Computed properties of Li2KAsI6 (R-3)

Li2KAsI6 was derived from Li2TlAsI6 (R-3) by replacing Tl by K.

Structure relaxed by PBEsol in the program GPAW. Relaxed separately: the hybrid HSE06 (VASP) and the machine-learned potential MACE-MPA-0.

Computing times, on virtual CPUs of a shared Intel Xeon server
Method | k-points | One run
PBEsol (GPAW) | 4×4×4 | 3.5 min on 2 CPUs
PBE0 (VASP) | 2×2×2 | not given
HSE06 (VASP) | 2×2×2 | not given
MACE-MPA-0 | n/a | under 1 s on 1 CPU
One run is the wall time to compute the 10-atom cell from scratch, at fixed geometry with those k-points, plus any analysis of its bands, orbitals and charges, which differs between methods. Semilocal runs correct the energies, forces and stresses of PBE0 (VASP) and HSE06 (VASP) for a coarse k-mesh, and a single run's time leaves them out.

Spin-orbit coupling is left out of the properties listed below, though the crystal holds I. The formation energy's elemental references include the I2 molecule. The HSE06 k-mesh is coarse, which can put its gap about 0.05 eV off.

The crystal is trigonal (R-3). Its primitive cell in JSON:
{"lattice_angstrom": [[-3.6092, 6.2514, 0.0], [3.6092, 6.2514, 0.0], [-3.6092, -2.0838, -8.2948]], "species": ["Li", "Li", "As", "I", "I", "I", "I", "I", "I", "K"], "fractional": [[0.8335, 0.3329, 0.4994], [0.1665, 0.6671, 0.5006], [0.5, 0.0, 0.5], [0.245, 0.1949, 0.3022], [0.755, 0.8051, 0.6978], [0.5601, 0.5472, 0.3022], [0.4399, 0.4528, 0.6978], [0.8927, 0.8623, 0.3022], [0.1073, 0.1377, 0.6978], [0.0, 0.0, 0.0]]}

Band gap (eV): PBEsol gives 2.62, HSE06 gives 3.41
Formation energy (eV/atom): PBEsol gives −1.054, HSE06 gives −0.996, MACE-MPA-0 gives −0.997
Volume per atom (Å³): PBEsol gives 37.43, HSE06 gives 39.11, MACE-MPA-0 gives 39.67
Bulk modulus (GPa): PBEsol gives 11, MACE-MPA-0 gives 9
Harmonic-mean hole mass (m_e): HSE06 gives 1.82
Shear modulus (GPa): PBEsol gives 6, MACE-MPA-0 gives 5

In PBEsol the gap is nearly direct; the valence edge is mainly I p; the conduction edge is mainly As p and I p.

At 0 K, PBEsol finds no imaginary vibration at the zone centre.